Computed properties of Cu2CdGeS4 (I-4)

This crystal was derived from Cu2ZnGeSe4 (I-4) by replacing Zn by Cd, then replacing Se by S.

Method
We optimised the atoms and lattice with plane-wave r2SCAN in our DFT code, keeping the symmetry. We then ran G0W0@r2SCAN (VASP) on the result.

Computing times, on virtual CPUs of a shared AMD EPYC server
Method | k-points | One run
r2SCAN (our DFT code) | 6×6×6 | 74 s on 1 CPU
LAK (VASP) | 6×6×6 | not given
r2SCANh (our DFT code) | 3×3×3 | 90 s on 1 CPU
HSE06 (VASP) | 4×4×4 | not given
G0W0@r2SCAN (VASP) | 3×3×3 | not given
evGW0@PBEsol (VASP) | 3×3×3 | not given
One run is the wall time to compute the 8-atom cell from scratch, at fixed geometry with those k-points, plus any analysis of its bands, orbitals and charges, which differs between methods. Semilocal runs correct the energies, forces and stresses of r2SCANh (our DFT code) for a coarse k-mesh, and a single run's time leaves them out.

The G0W0@r2SCAN gap is rough, as its basis and k-mesh aren't fully converged. The formation energy's elemental references include the S8 molecule.

Structure
The crystal is tetragonal (I-4). Its primitive cell in JSON:
{"lattice_angstrom": [[-2.7003, 2.7003, 5.4438], [2.7003, -2.7003, 5.4438], [2.7003, 2.7003, -5.4438]], "species": ["Cu", "Cu", "Cd", "Ge", "S", "S", "S", "S"], "fractional": [[0.0, 0.0, 0.0], [0.25, 0.75, 0.5], [0.5, 0.5, 0.0], [0.75, 0.25, 0.5], [0.8978, 0.36, 0.9897], [0.64, 0.6298, 0.5379], [0.3702, 0.9081, 0.0103], [0.0919, 0.1022, 0.4621]]}

Stability
At 0 K, r2SCAN finds no imaginary vibration at the zone centre.

Properties
Method | Band gap (eV) | Formation energy (eV/atom) | Volume per atom (Å³)
r2SCAN | 0.79 | −0.526 | 19.85
G0W0@r2SCAN | 1.14 | n/a | n/a

In r2SCAN the gap is direct; the valence edge is mainly S p and Cu d. The self-consistent evGW0@PBEsol in the program VASP gives a band gap of 1.25 eV. The hybrid HSE06 in the program VASP disagrees on the band gap, giving 1.68 eV. The hybrid r2SCANh in our DFT code disagrees on the band gap, giving 1.57 eV.

Experiment
A sample of this composition has been made, with a cell that fits Pmn21 (quoted by Brik et al., 2013).